Relaxed structures: LaY2InO

One point defect at a time was put into LaY2InO: La-on-In antisite; O interstitial. The perfect cell has 30 atoms. Its lattice was held, and the atoms relaxed.

LaY2InO (P4/mmm), relaxed in r2SCAN+rVV10:
{"group": "P4/mmm", "cell": {"a": 4.806, "c": 5.003}, "sites": [["In", "1c", 0.5, 0.5, 0], ["La", "1a", 0, 0, 0], ["O", "1b", 0, 0, 0.5], ["Y", "2e", 0, 0.5, 0.5]]}

A neutral La-on-In antisite in LaY2InO (P4/mmm), 30-atom cell, relaxed in r2SCAN:
{"group": "C2/m", "cell": {"a": 13.93, "b": 9.651, "c": 11.145, "beta": 110.49}, "sites": [["In", "2a", 0, 0, 0], ["In", "4i", 0.1694, 0, 0.664], ["In", "4i", 0.1741, 0.5, 0.667], ["La", "2b", 0, 0.5, 0], ["La", "4h", 0, 0.243, 0.5], ["La", "8j", 0.1542, 0.2688, 0.1575], ["O", "4e", 0.25, 0.25, 0], ["O", "8j", 0.0815, 0.2473, 0.3353], ["Y", "4f", 0.25, 0.25, 0.5], ["Y", "4i", 0.076, 0.5, 0.347], ["Y", "4i", 0.0856, 0, 0.3236], ["Y", "4i", 0.241, 0, 0.0147], ["Y", "8j", 0.092, 0.2458, 0.8221]]}

A neutral La-on-In antisite in LaY2InO (P4/mmm), 30-atom cell, relaxed in PBEsol:
{"group": "C2/m", "cell": {"a": 13.756, "b": 9.539, "c": 10.999, "beta": 110.39}, "sites": [["In", "2a", 0, 0, 0], ["In", "4i", 0.1686, 0, 0.6639], ["In", "4i", 0.174, 0.5, 0.6676], ["La", "2b", 0, 0.5, 0], ["La", "4h", 0, 0.2454, 0.5], ["La", "8j", 0.1562, 0.2654, 0.1591], ["O", "4e", 0.25, 0.25, 0], ["O", "8j", 0.0817, 0.2483, 0.3351], ["Y", "4f", 0.25, 0.25, 0.5], ["Y", "4i", 0.0768, 0.5, 0.3449], ["Y", "4i", 0.0852, 0, 0.326], ["Y", "4i", 0.243, 0, 0.0128], ["Y", "8j", 0.0907, 0.2457, 0.8236]]}

A neutral La-on-In antisite in LaY2InO (P4/mmm), 30-atom cell, relaxed in r2SCAN+rVV10:
{"group": "C2/m", "cell": {"a": 13.875, "b": 9.613, "c": 11.1, "beta": 110.49}, "sites": [["In", "2a", 0, 0, 0], ["In", "4i", 0.1695, 0, 0.6639], ["In", "4i", 0.1743, 0.5, 0.6672], ["La", "2b", 0, 0.5, 0], ["La", "4h", 0, 0.2431, 0.5], ["La", "8j", 0.154, 0.269, 0.1573], ["O", "4e", 0.25, 0.25, 0], ["O", "8j", 0.0815, 0.2475, 0.3351], ["Y", "4f", 0.25, 0.25, 0.5], ["Y", "4i", 0.0759, 0.5, 0.3472], ["Y", "4i", 0.0856, 0, 0.3235], ["Y", "4i", 0.2409, 0, 0.0148], ["Y", "8j", 0.0921, 0.2456, 0.8218]]}

A neutral O interstitial in LaY2InO (P4/mmm), 30-atom cell, relaxed in r2SCAN:
{"group": "C2/m", "cell": {"a": 13.93, "b": 9.651, "c": 11.145, "beta": 110.49}, "sites": [["In", "4i", 0.0854, 0, 0.8332], ["In", "4i", 0.0961, 0.5, 0.8149], ["In", "4i", 0.2497, 0.5, 0.5008], ["La", "4e", 0.25, 0.25, 0], ["La", "8j", 0.0805, 0.2496, 0.3338], ["O", "2b", 0, 0.5, 0], ["O", "4h", 0, 0.2495, 0.5], ["O", "8j", 0.1631, 0.2522, 0.1655], ["Y", "2c", 0, 0, 0.5], ["Y", "2d", 0, 0.5, 0.5], ["Y", "4g", 0, 0.2654, 0], ["Y", "4i", 0.1582, 0.5, 0.1567], ["Y", "4i", 0.1613, 0, 0.1658], ["Y", "8j", 0.1706, 0.248, 0.6644]]}

A neutral O interstitial in LaY2InO (P4/mmm), 30-atom cell, relaxed in PBEsol:
{"group": "C2/m", "cell": {"a": 13.756, "b": 9.539, "c": 10.999, "beta": 110.39}, "sites": [["In", "4i", 0.085, 0, 0.8334], ["In", "4i", 0.0949, 0.5, 0.816], ["In", "4i", 0.2495, 0.5, 0.5008], ["La", "4e", 0.25, 0.25, 0], ["La", "8j", 0.0811, 0.2493, 0.3339], ["O", "2b", 0, 0.5, 0], ["O", "4h", 0, 0.2496, 0.5], ["O", "8j", 0.1641, 0.2515, 0.166], ["Y", "2c", 0, 0, 0.5], ["Y", "2d", 0, 0.5, 0.5], ["Y", "4g", 0, 0.2636, 0], ["Y", "4i", 0.1585, 0.5, 0.1577], ["Y", "4i", 0.1623, 0, 0.1664], ["Y", "8j", 0.1699, 0.2477, 0.6645]]}

A neutral O interstitial in LaY2InO (P4/mmm), 30-atom cell, relaxed in r2SCAN+rVV10:
{"group": "C2/m", "cell": {"a": 13.875, "b": 9.613, "c": 11.1, "beta": 110.49}, "sites": [["In", "4i", 0.0853, 0, 0.8333], ["In", "4i", 0.0956, 0.5, 0.8155], ["In", "4i", 0.2496, 0.5, 0.5007], ["La", "4e", 0.25, 0.25, 0], ["La", "8j", 0.0807, 0.2495, 0.3338], ["O", "2b", 0, 0.5, 0], ["O", "4h", 0, 0.2496, 0.5], ["O", "8j", 0.1634, 0.2521, 0.1657], ["Y", "2c", 0, 0, 0.5], ["Y", "2d", 0, 0.5, 0.5], ["Y", "4g", 0, 0.2646, 0], ["Y", "4i", 0.1586, 0.5, 0.1572], ["Y", "4i", 0.1616, 0, 0.166], ["Y", "8j", 0.1704, 0.2479, 0.6643]]}
